Relaxed structures: Au2SO4

In a sheet of Au2SO4, every Au atom was replaced by Li, Na or Cu. Each began in the structure of Au2SO4, and the atoms and the in-plane lattice relaxed within its symmetry.

A sheet of Au2SO4, relaxed in PBE (VASP) (doubtful):
7
Lattice="6.2278 -0.1326 0 -2.0764 4.7768 0 0 0 14.8064" pbc="T T F"
O 0.422 1.113 6.492
O 3.729 3.531 6.492
Au 2.076 2.322 6.678
S 0 0 7.403
Au 3.114 -0.066 8.128
O 5.126 0.318 8.314
O -0.975 4.326 8.314

A sheet of Au2SO4, relaxed in PBE+D3(BJ)-ATM (our DFT code):
7
Lattice="6.2054 -0.0317 0 -1.9955 4.5907 0 0 0 14.8064" pbc="T T F"
O 0.418 1.117 6.489
O 3.792 3.442 6.489
Au 2.105 2.28 6.653
S 0 0 7.403
Au 3.103 -0.016 8.153
O 5.104 0.425 8.317
O -0.894 4.134 8.317

A sheet of Au2SO4, relaxed in r2SCAN+SOC (our DFT code):
7
Lattice="6.1741 -0.0495 0 -1.9986 4.5978 0 0 0 14.8064" pbc="T T F"
O 0.421 1.108 6.507
O 3.755 3.441 6.507
Au 2.088 2.274 6.678
S 0 0 7.403
Au 3.087 -0.025 8.128
O 5.077 0.399 8.3
O -0.902 4.15 8.3

A sheet of Au2SO4, relaxed in BLYP (SIESTA):
7
Lattice="6.3601 -0.1745 0 -2.149 4.944 0 0 0 14.8064" pbc="T T F"
O 0.425 1.14 6.459
O 3.786 3.63 6.459
Au 2.106 2.385 6.692
S 0 0 7.403
Au 3.18 -0.087 8.115
O 5.237 0.292 8.347
O -1.026 4.477 8.347

A sheet of Cu2SO4, relaxed in PBE (VASP) (doubtful):
7
Lattice="5.8353 -0.0368 0 -1.8816 4.3287 0 0 0 14.612" pbc="T T F"
O 0.435 1.119 6.412
O 3.519 3.173 6.412
Cu 1.977 2.146 6.587
S 0 0 7.306
Cu 2.918 -0.018 8.025
O 4.721 0.408 8.2
O -0.767 3.884 8.2

A sheet of Cu2SO4, relaxed in PBE+D3(BJ)-ATM (our DFT code):
7
Lattice="5.7978 0.0746 0 -1.7882 4.1139 0 0 0 14.612" pbc="T T F"
O 0.435 1.12 6.408
O 3.574 3.069 6.408
Cu 2.005 2.094 6.578
S 0 0 7.306
Cu 2.899 0.037 8.034
O 4.682 0.52 8.204
O -0.672 3.668 8.204

A sheet of Cu2SO4, relaxed in r2SCAN+SOC (our DFT code):
7
Lattice="5.7638 0.0747 0 -1.7773 4.0889 0 0 0 14.612" pbc="T T F"
O 0.436 1.111 6.425
O 3.55 3.052 6.425
Cu 1.993 2.082 6.593
S 0 0 7.306
Cu 2.882 0.037 8.019
O 4.654 0.514 8.187
O -0.667 3.65 8.187

A sheet of Cu2SO4, relaxed in BLYP (SIESTA):
7
Lattice="5.9225 -0.0698 0 -1.9334 4.4479 0 0 0 14.612" pbc="T T F"
O 0.441 1.146 6.384
O 3.548 3.232 6.384
Cu 1.995 2.189 6.599
S 0 0 7.306
Cu 2.961 -0.035 8.013
O 4.784 0.39 8.228
O -0.795 3.988 8.228
